Relaxed structures: IrSn

The amount of Sb in IrSn was varied, by putting it in place of one Ir atom in cells of 36, 24 and 12 atoms. In each cell the atoms and the lattice relaxed.

IrSn (P63/mmc), relaxed in LDA (GPAW):
{"group": "P6_3/mmc", "cell": {"a": 3.942, "c": 5.552}, "sites": [["Ir", "2a", 0, 0, 0], ["Sn", "2c", "1/3", "2/3", 0.25]]}

IrSn (P63/mmc), relaxed in r2SCAN+D3(BJ)-ATM (our DFT code):
{"group": "P6_3/mmc", "cell": {"a": 3.975, "c": 5.626}, "sites": [["Ir", "2a", 0, 0, 0], ["Sn", "2c", "1/3", "2/3", 0.25]]}

Sb substituting for Ir in IrSn (P63/mmc), 5.56% Sb, relaxed in r2SCAN (our DFT code):
{"group": "R-3m", "cell": {"a": 12.163, "c": 16.712}, "sites": [["Ir", "3b", 0, 0, 0.5], ["Ir", "6c", 0, 0, 0.1562], ["Ir", "6c", 0, 0, 0.3264], ["Ir", "18f", 0, 0.3388, 0], ["Ir", "18g", 0, 0.3262, 0.5], ["Sb", "3a", 0, 0, 0], ["Sn", "18h", 0.0868, 0.5434, 0.5804], ["Sn", "18h", 0.1087, 0.2173, 0.5864], ["Sn", "18h", 0.1106, 0.2213, 0.2457]]}

Sb substituting for Ir in IrSn (P63/mmc), 5.56% Sb, relaxed in PBEsol (our DFT code):
{"group": "R-3m", "cell": {"a": 12.138, "c": 16.587}, "sites": [["Ir", "3b", 0, 0, 0.5], ["Ir", "6c", 0, 0, 0.1566], ["Ir", "6c", 0, 0, 0.3262], ["Ir", "18f", 0, 0.338, 0], ["Ir", "18g", 0, 0.3257, 0.5], ["Sb", "3a", 0, 0, 0], ["Sn", "18h", 0.0876, 0.5438, 0.5798], ["Sn", "18h", 0.1085, 0.2171, 0.5865], ["Sn", "18h", 0.1109, 0.2217, 0.2461]]}

Sb substituting for Ir in IrSn (P63/mmc), 5.56% Sb, relaxed in r2SCAN+D3(BJ)-ATM (our DFT code):
{"group": "R-3m", "cell": {"a": 12.12, "c": 16.684}, "sites": [["Ir", "3b", 0, 0, 0.5], ["Ir", "6c", 0, 0, 0.1559], ["Ir", "6c", 0, 0, 0.3263], ["Ir", "18f", 0, 0.3392, 0], ["Ir", "18g", 0, 0.3261, 0.5], ["Sb", "3a", 0, 0, 0], ["Sn", "18h", 0.0867, 0.5434, 0.5805], ["Sn", "18h", 0.1086, 0.2172, 0.5865], ["Sn", "18h", 0.1105, 0.221, 0.2454]]}

Sb substituting for Ir in IrSn (P63/mmc), 5.56% Sb, relaxed in HSE06 (our DFT code):
{"group": "R-3m", "cell": {"a": 12.074, "c": 16.763}, "sites": [["Ir", "3b", 0, 0, 0.5], ["Ir", "6c", 0, 0, 0.154], ["Ir", "6c", 0, 0, 0.3271], ["Ir", "18f", 0, 0.3437, 0], ["Ir", "18g", 0, 0.3264, 0.5], ["Sb", "3a", 0, 0, 0], ["Sn", "18h", 0.0831, 0.5415, 0.5828], ["Sn", "18h", 0.1087, 0.2174, 0.5864], ["Sn", "18h", 0.109, 0.218, 0.2429]]}

Sb substituting for Ir in IrSn (P63/mmc), 8.33% Sb, relaxed in r2SCAN (our DFT code):
{"group": "P-31m", "cell": {"a": 7.11, "c": 11.026}, "sites": [["Ir", "1b", 0, 0, 0.5], ["Ir", "2c", "1/3", "2/3", 0], ["Ir", "2d", "1/3", "2/3", 0.5], ["Ir", "2e", 0, 0, 0.2368], ["Ir", "4h", "1/3", "2/3", 0.2566], ["Sb", "1a", 0, 0, 0], ["Sn", "6k", 0, 0.3276, 0.6221], ["Sn", "6k", 0, 0.3666, 0.1345]]}

Sb substituting for Ir in IrSn (P63/mmc), 8.33% Sb, relaxed in PBEsol (our DFT code):
{"group": "P-31m", "cell": {"a": 7.093, "c": 10.95}, "sites": [["Ir", "1b", 0, 0, 0.5], ["Ir", "2c", "1/3", "2/3", 0], ["Ir", "2d", "1/3", "2/3", 0.5], ["Ir", "2e", 0, 0, 0.2375], ["Ir", "4h", "1/3", "2/3", 0.2566], ["Sb", "1a", 0, 0, 0], ["Sn", "6k", 0, 0.3278, 0.6222], ["Sn", "6k", 0, 0.3657, 0.1344]]}

Sb substituting for Ir in IrSn (P63/mmc), 8.33% Sb, relaxed in r2SCAN+D3(BJ)-ATM (our DFT code):
{"group": "P-31m", "cell": {"a": 7.086, "c": 11.003}, "sites": [["Ir", "1b", 0, 0, 0.5], ["Ir", "2c", "1/3", "2/3", 0], ["Ir", "2d", "1/3", "2/3", 0.5], ["Ir", "2e", 0, 0, 0.237], ["Ir", "4h", "1/3", "2/3", 0.2565], ["Sb", "1a", 0, 0, 0], ["Sn", "6k", 0, 0.3278, 0.378], ["Sn", "6k", 0, 0.3659, 0.8656]]}

Sb substituting for Ir in IrSn (P63/mmc), 8.33% Sb, relaxed in HSE06 (our DFT code):
{"group": "P-31m", "cell": {"a": 7.068, "c": 11.038}, "sites": [["Ir", "1b", 0, 0, 0.5], ["Ir", "2c", "1/3", "2/3", 0], ["Ir", "2d", "1/3", "2/3", 0.5], ["Ir", "2e", 0, 0, 0.2349], ["Ir", "4h", "1/3", "2/3", 0.2564], ["Sb", "1a", 0, 0, 0], ["Sn", "6k", 0, 0.3277, 0.3781], ["Sn", "6k", 0, 0.3676, 0.8655]]}

Sb substituting for Ir in IrSn (P63/mmc), 16.7% Sb, relaxed in r2SCAN (our DFT code):
{"group": "R-3", "cell": {"a": 7.29, "c": 16.275}, "sites": [["Ir", "3b", 0, 0, 0.5], ["Ir", "6c", 0, 0, 0.1546], ["Ir", "6c", 0, 0, 0.3309], ["Sb", "3a", 0, 0, 0], ["Sn", "18f", 0.0061, 0.3727, 0.9109]]}

Sb substituting for Ir in IrSn (P63/mmc), 16.7% Sb, relaxed in PBEsol (our DFT code):
{"group": "R-3", "cell": {"a": 7.266, "c": 16.181}, "sites": [["Ir", "3b", 0, 0, 0.5], ["Ir", "6c", 0, 0, 0.1551], ["Ir", "6c", 0, 0, 0.331], ["Sb", "3a", 0, 0, 0], ["Sn", "18f", 0.0056, 0.3711, 0.9111]]}

Sb substituting for Ir in IrSn (P63/mmc), 16.7% Sb, relaxed in LDA (GPAW):
{"group": "R-3", "cell": {"a": 7.192, "c": 16.059}, "sites": [["Ir", "3b", 0, 0, 0.5], ["Ir", "6c", 0, 0, 0.1551], ["Ir", "6c", 0, 0, 0.331], ["Sb", "3a", 0, 0, 0], ["Sn", "18f", 0.0057, 0.3709, 0.9111]]}

Sb substituting for Ir in IrSn (P63/mmc), 16.7% Sb, relaxed in r2SCAN+D3(BJ)-ATM (our DFT code):
{"group": "R-3", "cell": {"a": 7.26, "c": 16.249}, "sites": [["Ir", "3b", 0, 0, 0.5], ["Ir", "6c", 0, 0, 0.1547], ["Ir", "6c", 0, 0, 0.3309], ["Sb", "3a", 0, 0, 0], ["Sn", "18f", 0.0059, 0.3718, 0.911]]}

Sb substituting for Ir in IrSn (P63/mmc), 16.7% Sb, relaxed in HSE06 (our DFT code):
{"group": "R-3", "cell": {"a": 7.254, "c": 16.265}, "sites": [["Ir", "3b", 0, 0, 0.5], ["Ir", "6c", 0, 0, 0.1537], ["Ir", "6c", 0, 0, 0.3305], ["Sb", "3a", 0, 0, 0], ["Sn", "18f", 0.0061, 0.3737, 0.9107]]}
